Relaxed structures: BaF2

In BaF2, a fraction x of the F atoms was replaced by Cl. Every composition used one cell of 12 atoms with 8 of these sites, and the atoms and the lattice relaxed.

BaF2 (Pnma), relaxed in r2SCAN+rVV10 (our DFT code):
{"group": "Pnma", "cell": {"a": 6.633, "b": 4.015, "c": 7.898}, "sites": [["Ba", "4c", 0.2495, 0.75, 0.3827], ["F", "4c", 0.0321, 0.25, 0.1716], ["F", "4c", 0.1429, 0.25, 0.5683]]}

BaF2 (Pnma), relaxed in PBE+D3(BJ) (CP2K):
{"group": "Pnma", "cell": {"a": 6.799, "b": 4.105, "c": 8.019}, "sites": [["Ba", "4c", 0.2486, 0.75, 0.3861], ["F", "4c", 0.0274, 0.25, 0.168], ["F", "4c", 0.1417, 0.25, 0.571]]}

Ba4Cl5F3 (Pm), relaxed in r2SCAN+rVV10 (our DFT code):
{"group": "Pm", "cell": {"a": 7.461, "b": 4.529, "c": 8.999, "beta": 97.57}, "sites": [["Ba", "1a", 0.27, 0, 0.5428], ["Ba", "1a", 0.7403, 0, 0.9159], ["Ba", "1b", 0.254, 0.5, 0.1019], ["Ba", "1b", 0.7881, 0.5, 0.3623], ["Cl", "1a", 0.3034, 0, 0.8847], ["Cl", "1a", 0.4965, 0, 0.2862], ["Cl", "1a", 0.884, 0, 0.5974], ["Cl", "1a", 0.9973, 0, 0.2126], ["Cl", "1b", 0.5485, 0.5, 0.6557], ["F", "1b", 0.1595, 0.5, 0.4151], ["F", "1b", 0.6176, 0.5, 0.0805], ["F", "1b", 0.9408, 0.5, 0.9448]]}

Ba4Cl5F3 (Pm), relaxed in PBE+D3(BJ) (CP2K):
{"group": "Pm", "cell": {"a": 7.56, "b": 4.598, "c": 9.117, "beta": 96.99}, "sites": [["Ba", "1a", 0.2679, 0, 0.5449], ["Ba", "1a", 0.7438, 0, 0.9157], ["Ba", "1b", 0.2559, 0.5, 0.1014], ["Ba", "1b", 0.7862, 0.5, 0.3635], ["Cl", "1a", 0.3095, 0, 0.8862], ["Cl", "1a", 0.494, 0, 0.2878], ["Cl", "1a", 0.8802, 0, 0.5948], ["Cl", "1a", 0.9972, 0, 0.2123], ["Cl", "1b", 0.5459, 0.5, 0.6521], ["F", "1b", 0.1564, 0.5, 0.416], ["F", "1b", 0.6187, 0.5, 0.0824], ["F", "1b", 0.944, 0.5, 0.9429]]}

Ba2Cl3F (Pmc21), relaxed in PBE+D3(BJ) (CP2K):
{"group": "Pmc2_1", "cell": {"a": 4.665, "b": 8.859, "c": 7.77}, "sites": [["Ba", "2a", 0, 0.1181, 0.7776], ["Ba", "2b", 0.5, 0.3314, 0.2349], ["Cl", "2a", 0, 0.3982, 0.5112], ["Cl", "2b", 0.5, 0.0535, 0.4891], ["Cl", "2b", 0.5, 0.3319, 0.8437], ["F", "2a", 0, 0.1712, 0.1435]]}

BaCl2 (Pnma), relaxed in r2SCAN+rVV10 (our DFT code):
{"group": "Pnma", "cell": {"a": 7.825, "b": 4.703, "c": 9.415}, "sites": [["Ba", "4c", 0.2491, 0.25, 0.8804], ["Cl", "4c", 0.0306, 0.25, 0.1716], ["Cl", "4c", 0.1436, 0.25, 0.5685]]}

BaCl2 (Pnma), relaxed in PBE+D3(BJ) (CP2K):
{"group": "Pnma", "cell": {"a": 7.902, "b": 4.784, "c": 9.497}, "sites": [["Ba", "4c", 0.2479, 0.25, 0.8841], ["Cl", "4c", 0.0284, 0.25, 0.1711], ["Cl", "4c", 0.1436, 0.25, 0.5706]]}
